Crystal record: NaNiSe2 (C2/c)

The starting structure is that of KFeSe2 (C2/c), with Fe replaced by Ni and K replaced by Na.

How was it computed?
VASP relaxed the cell in PBEsol, with PBE PAW potentials (Na_pv, Ni, Se), a 450 eV cutoff, Gaussian smearing of 0.1 eV.

Computing times, on virtual CPUs of a shared server
Method | k-points | One run
PBEsol (VASP) | 7×7×8 | 2.2 min on 2 CPUs
One run is the wall time to compute the 8-atom cell from scratch, at fixed geometry with those k-points, plus any analysis of its bands, orbitals and charges, which differs between methods.

The density of states is a broadened average over interpolated bands, and can be 20% or more from the value at the Fermi level itself. The properties listed below are for a state with no moment on Ni.

Where are the atoms?
The crystal is monoclinic (C2/c). Its primitive cell in POSCAR format:
NaNiSe2
1.0
3.436 -4.9335 -0.0259
3.436 4.9335 -0.0259
-2.0155 0 4.8899
Na Ni Se
2 2 4
Direct
0.3649 0.6351 0.75
0.6351 0.3649 0.25
0.9992 0.0008 0.75
0.0008 0.9992 0.25
0.0989 0.3489 0.1075
0.6511 0.9011 0.3925
0.9011 0.6511 0.8925
0.3489 0.0989 0.6075

What does the calculation predict?
Property | PBEsol
Formation energy (eV/atom) | −0.474
Volume per atom (Å³) | 20.66
Density of states at E_F (states/eV per atom) | 0.67

It has no band gap in PBEsol, and the states at the Fermi level are mainly Ni d and Se p. Local-orbital PBE in the program CP2K disagrees on the volume per atom, giving 22.33 Å³. The machine-learned potential MACE-MPA-0 has no result, as it relaxes the parent to another structure.